Crystal record: Ca2Ga3Ge (Cm)

This crystal was derived from Ca2Ga3Al (Cm) by replacing Al by Ge.

Our DFT code relaxed the cell in r2SCAN, with our DFT code's soft PAW datasets, plane waves to 500 eV, Gaussian smearing of 0.1 eV. A copy was also relaxed with the hybrid HSE06 (our DFT code).

Computing times, on virtual CPUs of a shared AMD EPYC server
Method | k-points | One run
r2SCAN (our DFT code) | 10×10×7 | 3.2 min on 1 CPU
r2SCAN-L (VASP) | 10×10×7 | not given
r2SCAN+D3(BJ) (our DFT code) | 10×10×7 | 1.9 min on 1 CPU
HSE06 (our DFT code) | 8×8×6 | 84 s on 6 CPUs
One run is the wall time to compute the 6-atom cell from scratch, at fixed geometry with those k-points, plus any analysis of its bands, orbitals and charges, which differs between methods.

The plasma energy is the unscreened one, from the bands' slopes on the Fermi surface, which was sampled on a fine grid of its own, and not on the k-mesh. It is not the plasmon's energy, which is shifted by transitions between bands. Among metals that have been measured, Drude fits to optical data mostly come within 10% of such values for simple and noble metals. They are up to about 40% lower for transition metals and their compounds, and lower still for strongly correlated ones. The mean over directions is a root mean square. The resistivity is only the part that phonons cause in a perfect, ordered crystal, by the Boltzmann equation with harmonic phonons and no thermal expansion. In tests, half of 74 compounds measured 1.1 to 2 times r2SCAN's value, or 1.2 to 2.1 times PBEsol's, in part from their defects. A quarter measured more, carbides often several times as much, and a few about a third less than was computed. The mean over directions is the inverse of the mean conductivity, and is near a polycrystal's value. HSE06 tends to make a metal's bands too wide and its moments too large, so a GGA is often nearer to measurement.

data_Ca2Ga3Ge
_symmetry_space_group_name_H-M 'Cm'
_symmetry_Int_Tables_number 8
_cell_length_a 10.72
_cell_length_b 4.331
_cell_length_c 7.117
_cell_angle_alpha 90
_cell_angle_beta 129.67
_cell_angle_gamma 90
loop_
_atom_site_label
_atom_site_fract_x
_atom_site_fract_y
_atom_site_fract_z
Ge1 0.7061 0 0.0026
Ca1 0.9865 0 0.983
Ca2 0.1068 0 0.6084
Ga1 0.3914 0 0.2153
Ga2 0.3784 0 0.5735
Ga3 0.7088 0 0.3825

Formation energy (eV/atom): r2SCAN gives −0.535, HSE06 gives −0.478
Volume per atom (Å³): r2SCAN gives 21.20, HSE06 gives 21.59
Resistivity from phonons at 300 K (mean over directions), in μΩ cm: r2SCAN gives 62.7
Drude plasma energy (mean over directions), in eV: r2SCAN gives 3.62

It has no band gap in r2SCAN. It has none in HSE06 either.

At 0 K, r2SCAN finds no imaginary vibration in a supercell of 108 atoms.